Relaxed structures: ZnSnPAs

Biaxial strain was applied to ZnSnPAs in the (001) plane. Positive strain is tensile. Indices refer to the conventional cell of the ordered crystal (I212121). On the tetragonal axes of the simpler crystal in which Zn and Sn aren't told apart, (001) is of the type {001}. The atoms and the rest of the lattice relaxed, so that the only stress is the imposed one.

ZnSnPAs (I212121), -1% biaxial strain in the (001) plane, relaxed in PBE (VASP):
{"group": "I2_12_12_1", "cell": {"a": 5.742, "b": 5.771, "c": 11.807}, "sites": [["As", "4a", 0.2183, 0.5, 0.25], ["P", "4b", 0.25, 0.0168, 0.5], ["Sn", "4c", 0, 0.25, 0.8763], ["Zn", "4c", 0, 0.25, 0.3846]]}

ZnSnPAs (I212121), -2% biaxial strain in the (001) plane, relaxed in PBE (VASP):
{"group": "I2_12_12_1", "cell": {"a": 5.684, "b": 5.713, "c": 11.916}, "sites": [["As", "4a", 0.217, 0.5, 0.25], ["P", "4b", 0.25, 0.0174, 0.5], ["Sn", "4c", 0, 0.25, 0.8762], ["Zn", "4c", 0, 0.25, 0.3846]]}

ZnSnPAs (I212121), -3% biaxial strain in the (001) plane, relaxed in PBE (VASP):
{"group": "I2_12_12_1", "cell": {"a": 5.626, "b": 5.655, "c": 12.025}, "sites": [["As", "4a", 0.2156, 0.5, 0.25], ["P", "4b", 0.25, 0.0178, 0.5], ["Sn", "4c", 0, 0.25, 0.8761], ["Zn", "4c", 0, 0.25, 0.3848]]}

ZnSnPAs (I212121), -3% biaxial strain in the (001) plane, other dimensions held, relaxed in PBE (VASP):
{"group": "I2_12_12_1", "cell": {"a": 5.626, "b": 5.655, "c": 11.698}, "sites": [["As", "4a", 0.2153, 0.5, 0.25], ["P", "4b", 0.25, 0.0179, 0.5], ["Sn", "4c", 0, 0.25, 0.8759], ["Zn", "4c", 0, 0.25, 0.385]]}
